Relaxed structures: K2Ag4S3

In K2Ag4S3, a fraction x of the K atoms was replaced by Na. Every composition used one cell of 18 atoms with 4 of these sites, and the atoms and the lattice relaxed.

K2Ag4S3 (C2/m), relaxed in r2SCAN (VASP):
{"group": "C2/m", "cell": {"a": 17.572, "b": 4.263, "c": 11.585, "beta": 108.27}, "sites": [["Ag", "4i", 0.0133, 0, 0.878], ["Ag", "4i", 0.0223, 0, 0.6324], ["Ag", "4i", 0.0891, 0.5, 0.0848], ["Ag", "4i", 0.092, 0.5, 0.511], ["K", "4i", 0.1678, 0.5, 0.8402], ["K", "4i", 0.1867, 0, 0.3414], ["S", "4i", 0.0334, 0.5, 0.2753], ["S", "4i", 0.146, 0, 0.0405], ["S", "4i", 0.1621, 0, 0.614]]}

K2Ag4S3 (C2/m), relaxed in PBEsol (VASP):
{"group": "C2/m", "cell": {"a": 17.447, "b": 4.194, "c": 11.427, "beta": 108.37}, "sites": [["Ag", "4i", 0.0141, 0, 0.8788], ["Ag", "4i", 0.0213, 0, 0.6324], ["Ag", "4i", 0.0875, 0.5, 0.0828], ["Ag", "4i", 0.0902, 0.5, 0.5102], ["K", "4i", 0.1674, 0.5, 0.8393], ["K", "4i", 0.1862, 0, 0.3413], ["S", "4i", 0.0326, 0.5, 0.2733], ["S", "4i", 0.1467, 0, 0.0416], ["S", "4i", 0.1603, 0, 0.6123]]}

K3NaAg8S6 (Cm), relaxed in PBEsol (VASP):
{"group": "Cm", "cell": {"a": 17.141, "b": 4.193, "c": 11.361, "beta": 108.02}, "sites": [["Ag", "2a", 0.0151, 0, 0.8779], ["Ag", "2a", 0.0223, 0, 0.6304], ["Ag", "2a", 0.0913, 0.5, 0.509], ["Ag", "2a", 0.0952, 0.5, 0.0939], ["Ag", "2a", 0.4048, 0, 0.4872], ["Ag", "2a", 0.4143, 0, 0.9185], ["Ag", "2a", 0.4748, 0.5, 0.3667], ["Ag", "2a", 0.4886, 0.5, 0.1225], ["K", "2a", 0.1684, 0.5, 0.8381], ["K", "2a", 0.3136, 0.5, 0.657], ["K", "2a", 0.3319, 0, 0.1621], ["Na", "2a", 0.1798, 0, 0.346], ["S", "2a", 0.0336, 0.5, 0.2752], ["S", "2a", 0.1482, 0, 0.0423], ["S", "2a", 0.1636, 0, 0.6064], ["S", "2a", 0.3317, 0.5, 0.3837], ["S", "2a", 0.3545, 0.5, 0.9593], ["S", "2a", 0.4683, 0, 0.7239]]}

KNaAg4S3 (Cm), relaxed in PBEsol (VASP):
{"group": "Cm", "cell": {"a": 16.915, "b": 4.162, "c": 11.279, "beta": 108.13}, "sites": [["Ag", "2a", 0.0144, 0, 0.8818], ["Ag", "2a", 0.0231, 0, 0.6326], ["Ag", "2a", 0.0903, 0.5, 0.0823], ["Ag", "2a", 0.0948, 0.5, 0.5112], ["Ag", "2a", 0.4044, 0, 0.9128], ["Ag", "2a", 0.4065, 0, 0.4885], ["Ag", "2a", 0.4753, 0.5, 0.3663], ["Ag", "2a", 0.486, 0.5, 0.1217], ["K", "2a", 0.1677, 0.5, 0.8364], ["K", "2a", 0.187, 0, 0.3409], ["Na", "2a", 0.3174, 0.5, 0.6533], ["Na", "2a", 0.3348, 0, 0.1564], ["S", "2a", 0.031, 0.5, 0.2741], ["S", "2a", 0.1541, 0, 0.0435], ["S", "2a", 0.1691, 0, 0.6173], ["S", "2a", 0.3331, 0.5, 0.3862], ["S", "2a", 0.3481, 0.5, 0.9682], ["S", "2a", 0.463, 0, 0.7266]]}

KNa3Ag8S6 (Cm), relaxed in PBEsol (VASP):
{"group": "Cm", "cell": {"a": 16.807, "b": 4.126, "c": 11.107, "beta": 108.71}, "sites": [["Ag", "2a", 0.0147, 0, 0.8814], ["Ag", "2a", 0.0268, 0, 0.6356], ["Ag", "2a", 0.0915, 0.5, 0.0784], ["Ag", "2a", 0.0983, 0.5, 0.5167], ["Ag", "2a", 0.4013, 0, 0.9118], ["Ag", "2a", 0.4061, 0, 0.4879], ["Ag", "2a", 0.4774, 0.5, 0.3662], ["Ag", "2a", 0.4808, 0.5, 0.1153], ["K", "2a", 0.1876, 0, 0.3404], ["Na", "2a", 0.1657, 0.5, 0.8413], ["Na", "2a", 0.3146, 0.5, 0.6645], ["Na", "2a", 0.3336, 0, 0.157], ["S", "2a", 0.0335, 0.5, 0.2721], ["S", "2a", 0.1583, 0, 0.0353], ["S", "2a", 0.1746, 0, 0.6303], ["S", "2a", 0.3328, 0.5, 0.3789], ["S", "2a", 0.3383, 0.5, 0.9596], ["S", "2a", 0.464, 0, 0.7272]]}

Na2Ag4S3 (C2/m), relaxed in PBEsol (VASP):
{"group": "C2/m", "cell": {"a": 16.274, "b": 4.124, "c": 11.08, "beta": 108.35}, "sites": [["Ag", "4i", 0.0144, 0, 0.8812], ["Ag", "4i", 0.0277, 0, 0.6343], ["Ag", "4i", 0.1009, 0.5, 0.0905], ["Ag", "4i", 0.1014, 0.5, 0.5149], ["Na", "4i", 0.1654, 0.5, 0.8379], ["Na", "4i", 0.1856, 0, 0.3448], ["S", "4i", 0.0361, 0.5, 0.2765], ["S", "4i", 0.1605, 0, 0.0352], ["S", "4i", 0.1797, 0, 0.6262]]}
